Relaxed structures: P2S5

In P2S5, one S atom in 40 (site 2 of 3) was replaced by Cl, As or Se. All runs used one cell of 56 atoms, in which the atoms and the lattice relaxed.

P2S5 (C2/c), relaxed in HSE06+D3 (VASP):
{"group": "C2/c", "cell": {"a": 12.494, "b": 6.54, "c": 9.716, "beta": 119.38}, "sites": [["P", "8f", 0.1404, 0.1267, 0.9209], ["S", "4e", 0, 0.3148, 0.75], ["S", "8f", 0.1042, 0.1468, 0.4479], ["S", "8f", 0.2064, 0.3297, 0.1134]]}

Cl substituting for S (site 2 of 3) in P2S5 (C2/c), 1 in 40, spin-polarized, relaxed in HSE06+D3 (VASP):
56
Lattice="4.3209 6.6113 -9.0056 4.3636 -6.4984 -8.9055 -12.4789 0.043 0.8269" pbc="T T T"
S 1.47 -0.968 -15.457
S 4.514 -1.939 -14.317
P 2.436 -2.229 -14.048
S -1.747 1.192 -13.743
S 1.727 2.472 -13.651
P -3.798 0.89 -13.313
S -4.344 -0.898 -12.969
S 5.017 1.14 -12.853
P 4.425 -0.648 -12.654
S 2.353 -0.94 -12.376
S -1.131 -2.355 -12.222
P -1.769 2.538 -12.125
S -3.819 2.258 -11.715
S 5.358 -1.897 -11.204
S 5.297 4.644 -11.192
S -0.75 1.269 -10.767
S 2.131 -4.057 -10.379
S 2.331 2.081 -9.765
P 0.439 -4.274 -9.517
S -4.118 5.733 -9.456
S -4.085 -0.895 -9.277
P 0.285 2.437 -9.346
S -0.22 4.236 -9.053
P -6.168 5.929 -8.975
P -6.158 -0.643 -8.929
Cl -0.372 -2.568 -8.846
S -6.739 1.141 -8.652
S -6.759 -5.421 -8.575
S 2.815 -1.051 -8.383
S -3.473 2.556 -8.271
P 2.582 -5.879 -8.062
P 2.283 0.752 -8.135
S 3.01 5.374 -8.077
S -3.528 -4.039 -7.989
P -4.017 4.33 -7.894
S 0.482 -5.534 -7.85
P -4.11 -2.266 -7.683
S 0.234 1.067 -7.745
S -6.056 4.579 -7.363
S -6.178 -1.985 -7.304
S -3.072 -1.085 -6.257
S -9.196 2.036 -5.909
S -9.167 -4.563 -5.704
S 0.011 -2.063 -5.244
S -2.509 2.475 -5.018
P -2.053 -2.337 -4.867
S -6.164 1.129 -4.83
P -8.231 0.825 -4.478
S -8.806 -0.959 -4.21
S 0.619 1.042 -3.881
P 0.006 -0.731 -3.612
S -5.545 -2.273 -3.352
S -2.064 -0.992 -3.243
P -6.203 2.392 -3.152
S -8.286 2.173 -2.857
S -5.432 1.16 -1.612

Cl substituting for S (site 2 of 3) in P2S5 (C2/c), 1 in 40, spin-polarized, relaxed in rVV10 (our DFT code):
56
Lattice="3.8241 6.3203 -8.7141 3.87 -6.248 -8.6403 -12.1135 0.0433 0.2869" pbc="T T T"
S 0.704 -0.946 -15.163
S 3.837 -1.921 -14.051
P 1.716 -2.237 -13.751
S -2.185 1.156 -13.76
S 1.111 2.183 -13.442
P -4.295 0.831 -13.347
S -4.847 -1.007 -13.059
S 4.35 1.196 -12.506
P 3.755 -0.631 -12.32
S -1.624 -2.053 -12.23
P -2.229 2.463 -12.052
S 1.632 -0.922 -12.028
S -4.324 2.145 -11.632
S 4.738 -1.937 -10.872
S 4.679 4.358 -10.859
S -1.188 1.149 -10.681
S 1.811 -3.942 -10.223
S 1.958 1.96 -9.637
S -4.285 5.365 -9.603
S -4.258 -0.967 -9.497
P 0.025 -4.055 -9.422
P -0.14 2.359 -9.233
P -6.385 5.657 -9.153
P -6.375 -0.648 -9.127
S -0.637 4.205 -8.966
Cl -0.78 -2.223 -8.917
S -6.926 1.193 -8.893
S -6.914 -5.083 -8.829
S -3.689 2.207 -8.215
S 2.425 -1.177 -8.108
S -3.698 -4.086 -8.021
P 2.201 -5.602 -7.917
P 1.88 0.669 -7.915
P -4.251 4.033 -7.916
S 2.557 5.055 -7.859
P -4.29 -2.268 -7.782
S 0.002 -5.198 -7.651
S -0.224 1.002 -7.554
S -6.414 -1.939 -7.402
S -6.357 4.338 -7.448
S -3.221 -1.01 -6.376
S -9.24 2.008 -6.199
S -9.175 -4.268 -6.022
S -0.079 -1.968 -5.303
S -6.1 1.111 -5.167
S -2.715 2.167 -4.99
P -2.194 -2.287 -4.937
P -8.213 0.763 -4.77
S -8.769 -1.068 -4.503
S 0.486 1.159 -3.815
P -0.123 -0.662 -3.589
S -5.51 -2.009 -3.536
P -6.142 2.38 -3.431
S -2.248 -0.952 -3.239
S -8.265 2.098 -3.077
S -5.297 1.095 -1.895

Cl substituting for S (site 2 of 3) in P2S5 (C2/c), 1 in 40, spin-polarized, relaxed in r2SCAN+D3(BJ) (our DFT code):
56
Lattice="3.9035 6.3707 -8.6714 3.9345 -6.2898 -8.5991 -12.0858 0.0301 0.3981" pbc="T T T"
S 0.845 -0.988 -15.011
S 3.943 -1.942 -13.929
P 1.856 -2.253 -13.621
S -2.089 1.145 -13.602
S 1.244 2.243 -13.305
P -4.163 0.833 -13.19
S -4.712 -0.976 -12.91
S 4.451 1.143 -12.426
P 3.868 -0.66 -12.236
S -1.514 -2.125 -12.106
S 1.783 -0.951 -11.933
P -2.128 2.463 -11.943
S -4.188 2.152 -11.522
S 4.842 -1.93 -10.806
S 4.822 4.408 -10.825
S -1.093 1.192 -10.578
S 1.881 -3.965 -10.076
S 1.996 2.029 -9.553
S -4.18 5.396 -9.443
P 0.099 -4.081 -9.331
S -4.17 -0.983 -9.332
P -0.071 2.395 -9.156
P -6.255 -0.677 -8.97
P -6.251 5.677 -9.013
S -0.587 4.211 -8.905
Cl -0.702 -2.298 -8.819
S -6.802 -5.186 -8.697
S -6.806 1.134 -8.732
S 2.459 -1.088 -8.091
S -3.607 2.264 -8.085
S -3.624 -4.081 -7.903
P 1.931 0.733 -7.876
S 2.607 5.153 -7.908
P 2.202 -5.631 -7.848
P -4.156 4.066 -7.794
P -4.206 -2.286 -7.66
S 0.07 -5.241 -7.593
S -0.138 1.064 -7.499
S -6.29 -1.97 -7.285
S -6.227 4.366 -7.342
S -3.152 -1.059 -6.265
S -9.15 2.019 -6.072
S -9.103 -4.341 -5.902
S -0.053 -2.006 -5.232
S -6.063 1.124 -5.053
P -2.132 -2.309 -4.851
S -2.636 2.222 -4.89
P -8.141 0.787 -4.665
S -8.693 -1.019 -4.415
S 0.514 1.099 -3.802
P -0.077 -0.698 -3.56
S -5.489 -2.092 -3.497
P -6.1 2.38 -3.349
S -2.163 -0.984 -3.189
S -8.186 2.103 -2.997
S -5.255 1.123 -1.839

As substituting for S (site 2 of 3) in P2S5 (C2/c), 1 in 40, spin-polarized, relaxed in HSE06+D3 (VASP):
56
Lattice="4.1664 6.5098 -8.6921 4.454 -6.6913 -8.6982 -12.6244 0.2826 0.7258" pbc="T T T"
S 1.169 -1.316 -14.735
S 4.359 -2.14 -13.903
P 2.333 -2.468 -13.392
S -1.891 1.312 -13.449
P -3.979 1.02 -13.134
S 1.564 2.326 -13.145
S -4.454 -0.791 -12.807
S 5.039 0.919 -12.419
P 4.435 -0.865 -12.231
P -2 2.662 -11.853
S 2.374 -1.091 -11.805
S -1.535 -2.527 -11.627
S -4.051 2.385 -11.517
S -1.076 1.431 -10.396
S -7.136 -1.918 -10.222
S -7.254 4.623 -10.222
S 3.216 -4.889 -9.828
P 0.51 -4.072 -9.737
As -0.906 -2.267 -9.483
S 1.897 2.44 -9.346
S -4.137 5.299 -9.169
S -4.13 -0.87 -9.077
P -0.172 2.677 -8.964
P -6.179 5.742 -8.761
P -6.225 -0.817 -8.674
S -0.801 4.445 -8.703
S -6.348 -5.659 -8.445
S 2.18 -0.868 -8.32
P 2.618 -5.692 -8.155
S -6.973 0.866 -8.212
S -3.209 -3.994 -7.944
P 1.824 0.944 -7.882
S 2.348 5.613 -7.898
S 0.648 -4.747 -7.8
P -4.008 -2.304 -7.553
S -3.664 2.272 -7.594
P -4.212 4.083 -7.457
S -0.16 1.37 -7.312
S -6.084 -2.307 -7.191
S -6.282 4.389 -7.155
S 3.109 1.995 -6.551
S -3.078 -1.133 -6.056
S -9.153 -4.274 -5.784
S 0.047 -2.212 -5.205
S -6.457 1.533 -4.959
P -2.003 -2.404 -4.718
S -8.825 -0.946 -4.686
P -8.48 0.906 -4.613
S -2.653 2.435 -4.344
S 0.855 0.873 -3.913
P 0.176 -0.877 -3.585
S -5.564 -2.063 -3.394
S -1.888 -1.028 -3.121
P -6.521 2.187 -2.997
S -8.552 1.825 -2.693
S -5.397 1.08 -1.745

As substituting for S (site 2 of 3) in P2S5 (C2/c), 1 in 40, spin-polarized, relaxed in rVV10 (our DFT code):
56
Lattice="3.8785 6.3288 -8.554 3.9229 -6.2475 -8.4746 -12.2958 0.0416 0.2769" pbc="T T T"
S 0.611 -1.065 -14.654
S 3.822 -1.993 -13.742
S -2.258 1.224 -13.627
P 1.73 -2.314 -13.282
P -4.365 0.903 -13.217
S 1.168 2.114 -13.075
S -4.856 -0.943 -12.9
S 4.455 1.109 -12.215
P 3.862 -0.719 -12.002
P -2.313 2.6 -11.978
S -1.635 -2.122 -11.664
S 1.728 -0.989 -11.6
S -4.414 2.291 -11.564
S 4.86 -2.011 -10.612
S -1.293 1.327 -10.554
S -7.386 4.313 -10.419
S 2.35 -4.448 -9.631
S 1.782 2.226 -9.457
P -0.057 -3.816 -9.407
As -1.359 -1.808 -9.401
S -4.233 5.176 -9.376
S -4.085 -1.128 -9.349
P -0.334 2.575 -9.086
P -6.357 5.547 -8.975
P -6.364 -0.726 -8.88
S -0.918 4.405 -8.86
S -6.868 -5.199 -8.648
S -7.062 1.056 -8.5
S 2.104 -0.998 -8.106
S 2.279 5.262 -7.869
P 2.008 -5.4 -7.837
S -3.653 -4.26 -7.818
P 1.67 0.865 -7.806
S -3.726 2.062 -7.848
P -4.213 -2.413 -7.658
P -4.286 3.905 -7.645
S -0.095 -4.665 -7.473
S -0.401 1.298 -7.348
S -6.405 4.241 -7.27
S -6.314 -2.101 -7.227
S 2.826 2.119 -6.416
S -3.123 -1.142 -6.252
S -9.325 -4.156 -6.022
S -6.276 1.423 -5.26
S -0.014 -2.112 -5.202
P -2.138 -2.389 -4.79
S -8.78 -1.009 -4.75
P -8.38 0.871 -4.834
S -2.765 2.101 -4.533
S 0.599 1.05 -3.845
S -5.584 -1.914 -3.69
P -0.012 -0.765 -3.54
P -6.305 2.172 -3.278
S -2.126 -1.039 -3.105
S -8.408 1.935 -2.928
S -5.208 0.919 -2.024

As substituting for S (site 2 of 3) in P2S5 (C2/c), 1 in 40, spin-polarized, relaxed in r2SCAN+D3(BJ) (our DFT code):
56
Lattice="3.9395 6.356 -8.4914 3.9794 -6.3003 -8.4341 -12.2611 0.0388 0.3759" pbc="T T T"
S 0.736 -1.113 -14.526
S 3.896 -2.034 -13.622
S -2.148 1.208 -13.453
P 1.835 -2.33 -13.163
P -4.229 0.9 -13.064
S 1.278 2.173 -12.943
S -4.721 -0.921 -12.762
S 4.534 1.053 -12.175
P 3.942 -0.742 -11.94
P -2.204 2.549 -11.82
S -1.572 -2.207 -11.503
S 1.853 -1.004 -11.52
S -4.271 2.252 -11.422
S -1.207 1.302 -10.41
S -7.271 4.344 -10.268
S -7.297 -1.979 -10.202
S 2.439 -4.469 -9.569
S 1.831 2.215 -9.353
P 0.023 -3.851 -9.347
As -1.238 -1.949 -9.286
S -4.145 -1.105 -9.19
S -4.165 5.191 -9.228
P -0.25 2.537 -8.975
P -6.275 -0.785 -8.751
P -6.251 5.545 -8.831
S -0.827 4.339 -8.746
S -6.763 -5.312 -8.512
S -6.905 0.995 -8.43
S 2.2 -0.968 -8.026
P 2.089 -5.416 -7.823
S 2.318 5.345 -7.817
S -3.602 -4.216 -7.721
P 1.746 0.862 -7.734
S -3.643 2.115 -7.723
P -4.18 -2.409 -7.526
P -4.208 3.927 -7.531
S 0.034 -4.664 -7.442
S -0.295 1.26 -7.279
S -6.295 4.234 -7.17
S -6.255 -2.128 -7.117
S 2.887 2.094 -6.381
S -3.125 -1.157 -6.141
S -9.224 -4.208 -5.907
S -0.021 -2.107 -5.158
S -6.25 1.428 -5.113
P -2.102 -2.382 -4.723
P -8.311 0.874 -4.694
S -8.698 -0.981 -4.593
S -2.72 2.171 -4.439
S 0.623 1.005 -3.818
S -5.549 -2.012 -3.578
P 0.007 -0.779 -3.517
P -6.276 2.163 -3.163
S -2.073 -1.037 -3.078
S -8.35 1.943 -2.835
S -5.198 0.925 -1.951

Se substituting for S (site 2 of 3) in P2S5 (C2/c), 1 in 40, relaxed in HSE06+D3 (VASP):
56
Lattice="4.3157 6.5686 -8.7667 4.2711 -6.5188 -8.7494 -12.4954 -0.0437 0.7534" pbc="T T T"
S 1.262 -1.195 -14.948
S 4.347 -2.141 -13.98
P 2.29 -2.423 -13.561
S -1.913 1.116 -13.601
P -3.967 0.824 -13.178
S 1.752 2.354 -13.243
S -4.531 -0.965 -12.916
S 4.927 0.98 -12.63
P 4.357 -0.807 -12.353
S -1.347 -2.336 -12.279
P -1.903 2.448 -11.972
S 2.299 -1.09 -11.934
S -3.955 2.152 -11.548
S 5.38 4.521 -10.949
S -0.858 1.223 -10.592
S -7.113 -2.076 -10.21
S 2.157 -4.357 -9.569
S 2.221 2.182 -9.608
P 0.095 -4.09 -9.175
S -4.031 -1.177 -9.215
P 0.158 2.459 -9.203
S -4.032 5.418 -9.217
Se -0.52 -2.156 -8.885
S -0.416 4.248 -8.945
P -6.087 -0.846 -8.822
P -6.09 5.697 -8.8
S -6.633 0.95 -8.577
S -6.708 -5.604 -8.509
S 2.808 -0.924 -8.246
S 2.786 5.61 -8.224
P 2.225 0.857 -7.974
P 2.165 -5.695 -7.944
S -3.503 -4.268 -7.769
S -3.45 2.297 -7.849
P -4.059 -2.469 -7.551
S 0.162 1.135 -7.567
P -4.021 4.086 -7.589
S 0.107 -5.418 -7.54
S -6.117 -2.156 -7.175
S -6.077 4.36 -7.174
S 3.182 -4.474 -6.549
S -3.06 -1.224 -6.154
S -9.26 2.042 -5.822
S 0.039 -2.129 -5.202
P -2.014 -2.427 -4.768
S -6.203 1.049 -4.834
S -2.551 2.311 -4.535
P -8.265 0.793 -4.427
S -8.85 -0.988 -4.151
S 0.628 0.983 -3.831
P 0.052 -0.804 -3.568
S -5.664 -2.333 -3.484
S -2.006 -1.079 -3.155
P -6.196 2.404 -3.227
S -8.255 2.136 -2.808
S -5.183 1.187 -1.818
